Monoclinic Cs2NaLiH4O4 from first principles

Cs2NaLiH4O4 was modelled from RbNaH2O2 (Pm; itself made from NaOH by substitution) by replacing Rb by Cs, then replacing 50% of the Na by Li in an ordered pattern.

Structure relaxed by PBEsol in the program VASP. Also run on that structure: the hybrid HSE06@PBE (GPAW) and r2SCAN (VASP).

Computing times, on virtual CPUs of a shared server
Method | k-points | One run
PBEsol (VASP) | 4×4×4 | not given
r2SCAN (VASP) | 4×4×4 | not given
HSE06@PBE (GPAW) | 2×2×3 | 1.7 min on 2 CPUs
One run is the wall time to compute the 12-atom cell from scratch, at fixed geometry with those k-points, plus any analysis of its bands, orbitals and charges, which differs between methods.

A machine-learned potential finds that this structure, once disturbed, distorts and gains at least 16 meV per atom.

data_Cs2NaLiH4O4
_symmetry_space_group_name_H-M 'Cm'
_symmetry_Int_Tables_number 8
_cell_length_a 9.429
_cell_length_b 7.825
_cell_length_c 6.357
_cell_angle_alpha 90
_cell_angle_beta 122.03
_cell_angle_gamma 90
loop_
_atom_site_label
_atom_site_fract_x
_atom_site_fract_y
_atom_site_fract_z
H1 0.5348 0 0.6192
H2 0.0034 0 0.5762
H3 0.446 0.2836 0.4279
O1 0.339 0.2767 0.27
O2 0.5955 0 0.7991
O3 0.0961 0 0.7491
Li1 0.752 0 0.1297
Na1 0.2501 0 0.1522
Cs1 0.349 0.2529 0.7894

Band gap (eV): PBEsol gives 2.82, HSE06@PBE gives 4.47, r2SCAN gives 3.28
Formation energy (eV/atom): PBEsol gives −1.356
Volume per atom (Å³): PBEsol gives 16.57
Harmonic-mean electron mass (m_e): PBEsol gives 0.497

In PBEsol the gap is direct in this ordered cell; the valence edge is mainly O p. The machine-learned potential SevenNet-0+D3(BJ) has no result, as it relaxes the crystal to another structure.